Relaxed structures: ScTaSbP

The Sc and Ta atoms of ScTaSbP were arranged in different patterns on the sites that they share. All patterns used one cell of 16 atoms with 8 of these sites, and the atoms and the lattice relaxed.

ScTaSbP (P-6m2), P-6m2 order with 30% unlike pairs, relaxed in PBEsol (VASP):
{"group": "P-6m2", "cell": {"a": 3.662, "c": 13.253}, "sites": [["P", "2g", 0, 0, 0.2403], ["Sb", "1d", "1/3", "2/3", 0.5], ["Sb", "1e", "2/3", "1/3", 0], ["Sc", "2i", "2/3", "1/3", 0.3456], ["Ta", "2h", "1/3", "2/3", 0.1433]]}

ScTaSbP (P63mc), relaxed in PBEsol (VASP):
{"group": "P6_3mc", "cell": {"a": 3.684, "c": 13.103}, "sites": [["P", "2a", 0, 0, 0.2544], ["Sb", "2b", "1/3", "2/3", 0.9942], ["Sc", "2b", "1/3", "2/3", 0.65], ["Ta", "2b", "1/3", "2/3", 0.3514]]}

ScTaSbP (P-6m2), P-6m2 order with 35% unlike pairs, unstable to distortion according to a learned potential, relaxed in PBEsol (VASP):
{"group": "P-6m2", "cell": {"a": 3.673, "c": 26.366}, "sites": [["P", "2g", 0, 0, 0.12], ["P", "2g", 0, 0, 0.369], ["Sb", "1e", "2/3", "1/3", 0], ["Sb", "1f", "2/3", "1/3", 0.5], ["Sb", "2h", "1/3", "2/3", 0.249], ["Sc", "2h", "1/3", "2/3", 0.4218], ["Sc", "2i", "2/3", "1/3", 0.1719], ["Ta", "2h", "1/3", "2/3", 0.0719], ["Ta", "2i", "2/3", "1/3", 0.3201]]}

ScTaSbP (P-6m2), P-6m2 order with 5% unlike pairs, relaxed in PBEsol (VASP):
{"group": "P-6m2", "cell": {"a": 3.726, "c": 26.044}, "sites": [["P", "2g", 0, 0, 0.1319], ["P", "2g", 0, 0, 0.3822], ["Sb", "1e", "2/3", "1/3", 0], ["Sb", "1f", "2/3", "1/3", 0.5], ["Sb", "2h", "1/3", "2/3", 0.2639], ["Sc", "2h", "1/3", "2/3", 0.0766], ["Sc", "2i", "2/3", "1/3", 0.1868], ["Ta", "2h", "1/3", "2/3", 0.4269], ["Ta", "2i", "2/3", "1/3", 0.3369]]}
